Relaxed structures: In2AlSb3

The amount of Ti in In2AlSb3 was varied, by putting it in place of one In atom (site 4 of 4) in cells of 36, 24 and 12 atoms. In each cell the atoms and the lattice relaxed.

In2AlSb3 (Cm), relaxed in PBEsol (VASP):
{"group": "Cm", "cell": {"a": 15.003, "b": 4.531, "c": 12.784, "beta": 115.22}, "sites": [["Al", "2a", 0.0019, 0, 0.5042], ["Al", "2a", 0.1661, 0.5, 0.8286], ["In", "2a", 0.1655, 0.5, 0.3373], ["In", "2a", 0.3332, 0, 0.6667], ["In", "2a", 0.3334, 0, 0.1668], ["In", "2a", 0.4996, 0.5, 0.9962], ["Sb", "2a", 0.007, 0.5, 0.8718], ["Sb", "2a", 0.1627, 0, 0.7095], ["Sb", "2a", 0.1644, 0, 0.2092], ["Sb", "2a", 0.3272, 0.5, 0.0319], ["Sb", "2a", 0.3397, 0.5, 0.5415], ["Sb", "2a", 0.4993, 0, 0.3863]]}

Ti substituting for In (site 4 of 4) in In2AlSb3 (Cm), 8.33% Ti, spin-polarized, relaxed in PBEsol (VASP):
36
Lattice="7.4705 -6.7556 -0.0079 7.4705 6.7556 -0.0079 -5.4454 0 11.609" pbc="T T T"
Sb 4.668 -2.138 0.386
Sb 12.207 0 0.381
Sb 4.668 2.138 0.386
In 4.072 -4.468 1.925
In 4.072 4.468 1.925
Ti 4.122 0 1.962
Sb 8.778 -2.254 2.408
Sb 1.476 0 2.41
Sb 8.778 2.254 2.408
In 0.651 -2.234 3.902
In 8.072 0 3.896
In 0.651 2.234 3.902
Sb 5.292 0 4.443
Sb 5.364 -4.502 4.467
Sb 5.364 4.502 4.467
Al -2.724 0 5.837
Al 4.766 -2.251 5.856
Al 4.766 2.251 5.856
Sb 2.129 -2.255 6.278
Sb 9.58 0 6.255
Sb 2.129 2.255 6.278
In 8.813 -2.248 7.724
In 1.352 0 7.738
In 8.813 2.248 7.724
Sb 6.035 -2.251 8.236
Sb -1.443 0 8.22
Sb 6.035 2.251 8.236
Al 5.434 -4.503 9.609
Al 5.452 0 9.63
Al 5.434 4.503 9.609
Sb 2.814 -4.502 10.11
Sb 2.829 0 10.118
Sb 2.814 4.502 10.11
In 2.011 -2.25 11.558
In -5.395 0 11.592
In 2.011 2.25 11.558

Ti substituting for In (site 4 of 4) in In2AlSb3 (Cm), 12.5% Ti, spin-polarized, relaxed in PBEsol (VASP):
24
Lattice="-7.4516 2.256 0.0062 -0.008 8.9976 -0.0008 -2.0198 -2.2467 -11.5997" pbc="T T T"
Sb -4.83 2.158 -11.203
Sb -4.803 6.86 -11.187
In -5.414 4.508 -9.688
Ti -5.35 0.011 -9.626
Sb -8.175 4.506 -9.173
Sb -8.002 9.013 -9.205
In -1.405 -0.025 -7.709
In -1.372 4.526 -7.702
Sb -4.185 -0.012 -7.15
Sb -4.126 4.515 -7.135
Al -4.719 2.256 -5.761
Al -4.73 6.747 -5.731
Sb -7.357 2.261 -5.336
Sb -7.36 6.75 -5.314
In -0.697 2.243 -3.868
In -8.116 9.011 -3.858
Sb -3.476 2.251 -3.368
Sb -3.445 6.752 -3.359
Al -4.059 4.508 -1.984
Al -4.048 8.995 -1.97
Sb -6.671 4.505 -1.488
Sb -6.668 8.999 -1.467
In -7.434 2.258 -0.012
In -0.025 4.49 -0.035

Ti substituting for In (site 4 of 4) in In2AlSb3 (Cm), 25% Ti, spin-polarized, relaxed in PBEsol (VASP):
12
Lattice="0 -4.4832 0 -7.375 2.2416 -0.0156 -2.0353 2.2416 -11.6397" pbc="T T T"
In -2.067 2.242 -11.626
Sb -4.888 2.242 -11.197
Ti -5.264 0 -9.7
Sb -7.903 0 -9.281
In -1.37 0 -7.77
Sb -4.153 0 -7.195
Al -4.672 -2.242 -5.77
Sb -7.304 2.242 -5.377
In -0.688 -2.242 -3.888
Sb -3.454 -2.242 -3.371
Al -4.043 0 -1.984
Sb -6.651 0 -1.492
